Relaxed structures: EuAg5

Biaxial strain was applied to EuAg5 in the (0001) plane. Positive strain is tensile. The atoms and the rest of the lattice relaxed, so that the only stress is the imposed one.

EuAg5 (P6/mmm), spin-polarized, relaxed in PBE (VASP):
{"group": "P6/mmm", "cell": {"a": 5.671, "c": 4.694}, "sites": [["Ag", "2c", "1/3", "2/3", 0], ["Ag", "3g", 0, 0.5, 0.5], ["Eu", "1a", 0, 0, 0]]}

EuAg5 (P6/mmm), -1% biaxial strain in the (0001) plane, spin-polarized, relaxed in PBE (VASP):
{"group": "P6/mmm", "cell": {"a": 5.614, "c": 4.733}, "sites": [["Ag", "2c", "1/3", "2/3", 0], ["Ag", "3g", 0, 0.5, 0.5], ["Eu", "1a", 0, 0, 0]]}

EuAg5 (P6/mmm), -0.5% biaxial strain in the (0001) plane, spin-polarized, relaxed in PBE (VASP):
{"group": "P6/mmm", "cell": {"a": 5.643, "c": 4.714}, "sites": [["Ag", "2c", "1/3", "2/3", 0], ["Ag", "3g", 0, 0.5, 0.5], ["Eu", "1a", 0, 0, 0]]}

EuAg5 (P6/mmm), +0.5% biaxial strain in the (0001) plane, spin-polarized, relaxed in PBE (VASP):
{"group": "P6/mmm", "cell": {"a": 5.699, "c": 4.675}, "sites": [["Ag", "2c", "1/3", "2/3", 0], ["Ag", "3g", 0, 0.5, 0.5], ["Eu", "1a", 0, 0, 0]]}

EuAg5 (P6/mmm), +1% biaxial strain in the (0001) plane, spin-polarized, relaxed in PBE (VASP):
{"group": "P6/mmm", "cell": {"a": 5.728, "c": 4.656}, "sites": [["Ag", "2c", "1/3", "2/3", 0], ["Ag", "3g", 0, 0.5, 0.5], ["Eu", "1a", 0, 0, 0]]}

EuAg5 (P6/mmm), +1% biaxial strain in the (0001) plane, other dimensions held, spin-polarized, relaxed in PBE (VASP):
{"group": "P6/mmm", "cell": {"a": 5.728, "c": 4.694}, "sites": [["Ag", "2c", "1/3", "2/3", 0], ["Ag", "3g", 0, 0.5, 0.5], ["Eu", "1a", 0, 0, 0]]}
